Relaxed structures: W4Ag

Films of W4Ag with (110) faces were cut to different thicknesses. Each has the bulk's composition, and bare surfaces. The in-plane lattice was held at the bulk's, and all atoms relaxed.

The (110) surface of W4Ag (I4/mmm), 4.6 Å film, relaxed in PBEsol (VASP):
10
Lattice="4.56 0 0 -2.28 7.6877 0 0 0 15.28" pbc="T T F"
Ag 2.28 0 6.083
W 2.28 3.107 6.525
W 0 4.581 6.525
W 0 1.627 6.825
W 2.28 6.061 6.825
W 2.28 1.627 8.455
W 0 6.061 8.455
W 0 3.107 8.755
W 2.28 4.581 8.755
Ag 0 0 9.197

The (110) surface of W4Ag (I4/mmm), 6.8 Å film, relaxed in PBEsol (VASP):
15
Lattice="4.56 0 0 -2.28 7.6877 0 0 0 17.56" pbc="T T F"
Ag 2.28 0 6.33
W 0 1.685 6.553
W 2.28 3.067 6.628
W 0 4.621 6.628
W 2.28 6.002 6.553
Ag 0 0 8.78
W 2.28 1.624 8.78
W 0 3.006 8.78
W 2.28 4.682 8.78
W 0 6.064 8.78
W 2.28 3.067 10.932
W 0 4.621 10.932
W 0 1.685 11.007
W 2.28 6.002 11.007
Ag 2.28 0 11.23

The (110) surface of W4Ag (I4/mmm), 9.1 Å film, relaxed in PBEsol (VASP):
20
Lattice="4.56 0 0 -2.28 7.6877 0 0 0 19.84" pbc="T T F"
Ag 2.28 0 6.037
W 2.28 3.109 6.494
W 0 4.578 6.494
W 0 1.64 6.76
W 2.28 6.048 6.76
W 2.28 1.589 8.449
W 0 6.099 8.449
W 0 3.062 8.823
W 2.28 4.626 8.823
Ag 0 0 9.081
Ag 2.28 0 10.759
W 2.28 3.062 11.017
W 0 4.626 11.017
W 0 1.589 11.391
W 2.28 6.099 11.391
W 2.28 1.64 13.08
W 0 6.048 13.08
W 0 3.109 13.346
W 2.28 4.578 13.346
Ag 0 0 13.802
